Relaxed structures: Hf3C2N

Films of Hf3C2N with (001) faces were cut to different thicknesses. Each has the bulk's composition, and bare surfaces. Indices refer to the conventional cell of the ordered crystal (Immm). On the cubic axes of the simpler crystal in which C and N aren't told apart, (001) is of the type {110}. The in-plane lattice was held at the bulk's, and all atoms relaxed.

The (001) surface of Hf3C2N (Immm), 4.9 Å film, relaxed in PBEsol (Quantum ESPRESSO):
6
Lattice="3.2375 0 0 0 4.5667 0 0 0 16.2549" pbc="T T F"
C 0 2.283 6.536
Hf 0 0 6.621
N 1.619 0 8.127
Hf 1.619 2.283 8.127
Hf 0 0 9.634
C 0 2.283 9.719

The (001) surface of Hf3C2N (Immm), 14.6 Å film, relaxed in PBEsol (Quantum ESPRESSO):
18
Lattice="3.2375 0 0 0 4.5667 0 0 0 25.9555" pbc="T T F"
C 0 2.283 6.534
Hf 0 0 6.652
N 1.619 0 8.068
Hf 1.619 2.283 8.055
C 0 2.283 9.748
Hf 0 0 9.763
Hf 1.619 2.283 11.329
C 1.619 0 11.361
Hf 0 0 12.978
N 0 2.283 12.978
C 1.619 0 14.595
Hf 1.619 2.283 14.627
Hf 0 0 16.193
C 0 2.283 16.207
N 1.619 0 17.888
Hf 1.619 2.283 17.9
Hf 0 0 19.304
C 0 2.283 19.422
